Relaxed structures: InAl7N8

The amount of C in InAl7N8 was varied, by putting it in place of one N atom (site 5 of 8) in cells of 64 and 16 atoms. In each cell the atoms and the lattice relaxed.

C substituting for N (site 5 of 8) in InAl7N8 (P3m1), 3.12% C, relaxed in PBEsol (VASP):
{"group": "P3m1", "cell": {"a": 6.317, "c": 20.482}, "sites": [["Al", "1a", 0, 0, 0.125], ["Al", "1a", 0, 0, 0.3665], ["Al", "1a", 0, 0, 0.8822], ["Al", "1b", "1/3", "2/3", 0.0046], ["Al", "1b", "1/3", "2/3", 0.2455], ["Al", "1b", "1/3", "2/3", 0.4879], ["Al", "1b", "1/3", "2/3", 0.7621], ["Al", "3d", 0.0005, 0.5003, 0.3665], ["Al", "3d", 0.3327, 0.1664, 0.004], ["Al", "3d", 0.3334, 0.1667, 0.2457], ["Al", "3d", 0.334, 0.167, 0.4869], ["Al", "3d", 0.3344, 0.1672, 0.7626], ["Al", "3d", 0.5001, 0.0002, 0.8838], ["Al", "3d", 0.5001, 0.0002, 0.1249], ["C", "1a", 0, 0, 0.7313], ["In", "1a", 0, 0, 0.6284], ["In", "3d", 0.5006, 0.0012, 0.6286], ["N", "1a", 0, 0, 0.2179], ["N", "1a", 0, 0, 0.4595], ["N", "1a", 0, 0, 0.9756], ["N", "1b", "1/3", "2/3", 0.0973], ["N", "1b", "1/3", "2/3", 0.3383], ["N", "1b", "1/3", "2/3", 0.5807], ["N", "1b", "1/3", "2/3", 0.855], ["N", "3d", 0.0006, 0.5003, 0.9765], ["N", "3d", 0.0008, 0.5004, 0.4593], ["N", "3d", 0.3331, 0.1666, 0.097], ["N", "3d", 0.3334, 0.1667, 0.3386], ["N", "3d", 0.335, 0.1675, 0.5789], ["N", "3d", 0.3358, 0.1679, 0.8558], ["N", "3d", 0.5001, 0.0002, 0.2178], ["N", "3d", 0.5001, 0.0002, 0.7339]]}

C substituting for N (site 5 of 8) in InAl7N8 (P3m1), 12.5% C, relaxed in PBEsol (VASP):
16
Lattice="3.1581 0 0 -1.579 2.735 0 0 0 20.7254" pbc="T T T"
Al 1.579 0.912 0.134
N 1.579 0.912 2.032
Al 0 0 2.611
N 0 0 4.51
Al 1.579 0.912 5.089
N 1.579 0.912 6.987
Al 0 0 7.567
N 0 0 9.466
Al 1.579 0.912 10.043
N 1.579 0.912 11.928
In 0 0 12.975
C 0 0 15.119
Al 1.579 0.912 15.901
N 1.579 0.912 17.806
Al 0 0 18.382
N 0 0 20.281
